Relaxed structures: YGe

In YGe, every Y atom was replaced by La or Lu. Each began in the structure of YGe, and the atoms and the lattice relaxed within its symmetry.

YGe (Cmcm), relaxed in MS-PBEl (VASP):
{"group": "Cmcm", "cell": {"a": 4.295, "b": 10.75, "c": 3.939}, "sites": [["Ge", "4c", 0, 0.4171, 0.75], ["Y", "4c", 0, 0.1391, 0.75]]}

YGe (Cmcm), relaxed in HSE06 (our DFT code):
{"group": "Cmcm", "cell": {"a": 4.284, "b": 10.704, "c": 3.95}, "sites": [["Ge", "4c", 0, 0.4154, 0.75], ["Y", "4c", 0, 0.1384, 0.75]]}

YGe (Cmcm), relaxed in HISS (our DFT code):
{"group": "Cmcm", "cell": {"a": 4.284, "b": 10.68, "c": 3.934}, "sites": [["Ge", "4c", 0, 0.416, 0.75], ["Y", "4c", 0, 0.1385, 0.75]]}

LaGe (Cmcm), relaxed in r2SCAN (our DFT code):
{"group": "Cmcm", "cell": {"a": 4.628, "b": 11.353, "c": 4.127}, "sites": [["Ge", "4c", 0, 0.4225, 0.75], ["La", "4c", 0, 0.1382, 0.75]]}

LaGe (Cmcm), relaxed in PBEsol (our DFT code):
{"group": "Cmcm", "cell": {"a": 4.554, "b": 11.225, "c": 4.067}, "sites": [["Ge", "4c", 0, 0.4234, 0.75], ["La", "4c", 0, 0.139, 0.75]]}

LaGe (Cmcm), relaxed in LDA (VASP):
{"group": "Cmcm", "cell": {"a": 4.514, "b": 11.139, "c": 4.029}, "sites": [["Ge", "4c", 0, 0.4238, 0.75], ["La", "4c", 0, 0.1395, 0.75]]}

LaGe (Cmcm), relaxed in MS-PBEl (VASP):
{"group": "Cmcm", "cell": {"a": 4.58, "b": 11.365, "c": 4.137}, "sites": [["Ge", "4c", 0, 0.4236, 0.75], ["La", "4c", 0, 0.1381, 0.75]]}

LaGe (Cmcm), relaxed in r2SCAN+SOC (our DFT code):
{"group": "Cmcm", "cell": {"a": 4.629, "b": 11.352, "c": 4.125}, "sites": [["Ge", "4c", 0, 0.4224, 0.75], ["La", "4c", 0, 0.1381, 0.75]]}

LaGe (Cmcm), relaxed in HSE06 (our DFT code):
{"group": "Cmcm", "cell": {"a": 4.631, "b": 11.314, "c": 4.111}, "sites": [["Ge", "4c", 0, 0.4224, 0.75], ["La", "4c", 0, 0.1379, 0.75]]}

LaGe (Cmcm), relaxed in HISS (our DFT code):
{"group": "Cmcm", "cell": {"a": 4.635, "b": 11.306, "c": 4.1}, "sites": [["Ge", "4c", 0, 0.4234, 0.75], ["La", "4c", 0, 0.138, 0.75]]}

LuGe (Cmcm), relaxed in LDA (VASP):
{"group": "Cmcm", "cell": {"a": 4.074, "b": 10.251, "c": 3.8}, "sites": [["Ge", "4c", 0, 0.4123, 0.75], ["Lu", "4c", 0, 0.1381, 0.75]]}

LuGe (Cmcm), relaxed in MS-PBEl (VASP):
{"group": "Cmcm", "cell": {"a": 4.142, "b": 10.455, "c": 3.851}, "sites": [["Ge", "4c", 0, 0.4117, 0.75], ["Lu", "4c", 0, 0.1372, 0.75]]}

LuGe (Cmcm), relaxed in HSE06 (our DFT code):
{"group": "Cmcm", "cell": {"a": 4.174, "b": 10.492, "c": 3.888}, "sites": [["Ge", "4c", 0, 0.4126, 0.75], ["Lu", "4c", 0, 0.1384, 0.75]]}

LuGe (Cmcm), relaxed in HISS (our DFT code):
{"group": "Cmcm", "cell": {"a": 4.166, "b": 10.453, "c": 3.869}, "sites": [["Ge", "4c", 0, 0.4131, 0.75], ["Lu", "4c", 0, 0.1384, 0.75]]}

LuGe (Cmcm), held on the lattice of YGe, relaxed in r2SCAN (our DFT code):
{"group": "Cmcm", "cell": {"a": 4.28, "b": 10.734, "c": 3.958}, "sites": [["Ge", "4c", 0, 0.4105, 0.75], ["Lu", "4c", 0, 0.1367, 0.75]]}

LuGe (Cmcm), held on the lattice of YGe, relaxed in PBEsol (our DFT code):
{"group": "Cmcm", "cell": {"a": 4.243, "b": 10.62, "c": 3.909}, "sites": [["Ge", "4c", 0, 0.4118, 0.75], ["Lu", "4c", 0, 0.1373, 0.75]]}

LuGe (Cmcm), held on the lattice of YGe, relaxed in LDA (VASP):
{"group": "Cmcm", "cell": {"a": 4.207, "b": 10.52, "c": 3.876}, "sites": [["Ge", "4c", 0, 0.4116, 0.75], ["Lu", "4c", 0, 0.137, 0.75]]}

LuGe (Cmcm), held on the lattice of YGe, relaxed in MS-PBEl (VASP):
{"group": "Cmcm", "cell": {"a": 4.295, "b": 10.75, "c": 3.939}, "sites": [["Ge", "4c", 0, 0.4107, 0.75], ["Lu", "4c", 0, 0.1383, 0.75]]}

LuGe (Cmcm), held on the lattice of YGe, relaxed in r2SCAN+SOC (our DFT code):
{"group": "Cmcm", "cell": {"a": 4.28, "b": 10.734, "c": 3.958}, "sites": [["Ge", "4c", 0, 0.4103, 0.75], ["Lu", "4c", 0, 0.1367, 0.75]]}

LuGe (Cmcm), held on the lattice of YGe, relaxed in HSE06 (our DFT code):
{"group": "Cmcm", "cell": {"a": 4.284, "b": 10.704, "c": 3.95}, "sites": [["Ge", "4c", 0, 0.4119, 0.75], ["Lu", "4c", 0, 0.1377, 0.75]]}

LuGe (Cmcm), held on the lattice of YGe, relaxed in HISS (our DFT code):
{"group": "Cmcm", "cell": {"a": 4.284, "b": 10.678, "c": 3.935}, "sites": [["Ge", "4c", 0, 0.4124, 0.75], ["Lu", "4c", 0, 0.1378, 0.75]]}
